Relaxed structures: Mg2WB6

Biaxial strain was applied to Mg2WB6 in the (0001) plane. Positive strain is tensile. The atoms and the rest of the lattice relaxed, so that the only stress is the imposed one.

Mg2WB6 (P6/mmm), -1% biaxial strain in the (0001) plane, relaxed in PBEsol (VASP):
{"group": "P6/mmm", "cell": {"a": 2.982, "c": 10.505}, "sites": [["B", "2d", "1/3", "2/3", 0.5], ["B", "4h", "1/3", "2/3", 0.1603], ["Mg", "2e", 0, 0, 0.3366], ["W", "1a", 0, 0, 0]]}

Mg2WB6 (P6/mmm), +1% biaxial strain in the (0001) plane, relaxed in PBEsol (VASP):
{"group": "P6/mmm", "cell": {"a": 3.042, "c": 10.457}, "sites": [["B", "2d", "1/3", "2/3", 0.5], ["B", "4h", "1/3", "2/3", 0.1593], ["Mg", "2e", 0, 0, 0.337], ["W", "1a", 0, 0, 0]]}

Mg2WB6 (P6/mmm), +2% biaxial strain in the (0001) plane, relaxed in PBEsol (VASP):
{"group": "P6/mmm", "cell": {"a": 3.072, "c": 10.425}, "sites": [["B", "2d", "1/3", "2/3", 0.5], ["B", "4h", "1/3", "2/3", 0.1587], ["Mg", "2e", 0, 0, 0.3372], ["W", "1a", 0, 0, 0]]}

Mg2WB6 (P6/mmm), +2% biaxial strain in the (0001) plane, other dimensions held, relaxed in PBEsol (VASP):
{"group": "P6/mmm", "cell": {"a": 3.072, "c": 10.483}, "sites": [["B", "2d", "1/3", "2/3", 0.5], ["B", "4h", "1/3", "2/3", 0.1583], ["Mg", "2e", 0, 0, 0.3372], ["W", "1a", 0, 0, 0]]}
